Monoclinic Pt3Hg3In2 from first principles

The starting structure is that of Au3In (Pmmn), with Au replaced by equal parts of Pt and Hg in one ordered arrangement.

How was it computed?
The geometry is from PBE (VASP, 450 eV cutoff) under symmetry constraints. Values from the machine-learned potential PET-OMat-S follow a separate relaxation.

Computing times, on virtual CPUs of a shared server
Method | k-points | One run
PBE (VASP) | 7×9×5 | 4 min on 2 CPUs
PET-OMat-S | n/a | under 1 s on 1 CPU
One run is the wall time to compute the 8-atom cell from scratch, at fixed geometry with those k-points, plus any analysis of its bands, orbitals and charges, which differs between methods.

A machine-learned potential finds that this structure, once disturbed, distorts and gains at least 48 meV per atom. The density of states is a broadened average over interpolated bands, and can be 20% or more from the value at the Fermi level itself.

Where are the atoms?
{"space_group": "Pm (No. 6)", "abc_angstrom": [5.542, 4.139, 7.487], "angles": [90, 92.99, 90], "sites": [["In", "1b", 0.698, 0.5, 0.6223], ["In", "1a", 0.4146, 0, 0.8959], ["Pt", "1b", 0.6898, 0.5, 0.0272], ["Pt", "1a", 0.9117, 0, 0.8407], ["Pt", "1b", 0.1989, 0.5, 0.7107], ["Hg", "1a", 0.2114, 0, 0.4535], ["Hg", "1a", 0.6989, 0, 0.2951], ["Hg", "1b", 0.1767, 0.5, 0.1546]]}

What is known of its stability?
At 0 K, PET-OMat-S finds almost no stiffness against one strain.

What does the calculation predict?
Formation energy (eV/atom): PBE gives −0.102, PET-OMat-S gives −0.114
Volume per atom (Å³): PBE gives 21.44, PET-OMat-S gives 21.41
Density of states at E_F (states/eV per atom): PBE gives 0.42

It has no band gap in PBE. Local-orbital PBE in the program SIESTA has no result, as its relaxation didn't settle in 14 steps.